Computed properties of CsKZn2Sb2 (P-3m1)

This crystal was modelled from CsKZn2As2 (P-3m1) by replacing As by Sb.

How was it computed?
We optimised the atoms and lattice with plane-wave PBEsol in VASP, keeping the symmetry. For comparison we relaxed it with the hybrid HSE06 (VASP) and the machine-learned potential PET-OMat-S.

Computing times, on virtual CPUs of a shared Intel Xeon server
Method | k-points | One run
PBEsol (VASP) | 7×7×3 | 1.8 min on 1 CPU
HSE06 (VASP) | 4×4×2 | 3.1 min on 16 CPUs
PET-OMat-S | n/a | under 1 s on 1 CPU
One run is the wall time to compute the 6-atom cell from scratch, at fixed geometry with those k-points, plus any analysis of its bands, orbitals and charges, which differs between methods. Semilocal runs correct the energies, forces and stresses of HSE06 (VASP) for a coarse k-mesh, and a single run's time leaves them out.

Spin-orbit coupling is left out of the properties listed below, though the crystal holds Sb. The HSE06 k-mesh is coarse, which can put its gap about 0.1 eV off.

Where are the atoms?
The crystal is trigonal (P-3m1). Its primitive cell in JSON:
{"lattice_angstrom": [[4.5188, 0.0, 0.0], [-2.2594, 3.9134, 0.0], [0.0, 0.0, 11.1539]], "species": ["K", "Zn", "Zn", "Sb", "Sb", "Cs"], "fractional": [[0.0, 0.0, 0.5], [0.3333, 0.6667, 0.269], [0.6667, 0.3333, 0.731], [0.3333, 0.6667, 0.7347], [0.6667, 0.3333, 0.2653], [0.0, 0.0, 0.0]]}

What does the calculation predict?
Property | Method and value
Band gap (eV) | PBEsol gives 0.54, HSE06 gives 1.17
Formation energy (eV/atom) | PBEsol gives −0.365, HSE06 gives −0.481, PET-OMat-S gives −0.383
Volume per atom (Å³) | PBEsol gives 32.87, HSE06 gives 34.41, PET-OMat-S gives 34.99
Bulk modulus (GPa) | PBEsol gives 27, PET-OMat-S gives 23

In PBEsol the gap is direct; the valence edge is mainly Sb p and Zn p; the conduction edge is mainly Sb s and Zn s. MS-PBEl in the program VASP has no result, as its relaxation didn't settle in 14 steps.

What is known of its stability?
At 0 K, PBEsol finds no imaginary vibration at the zone centre.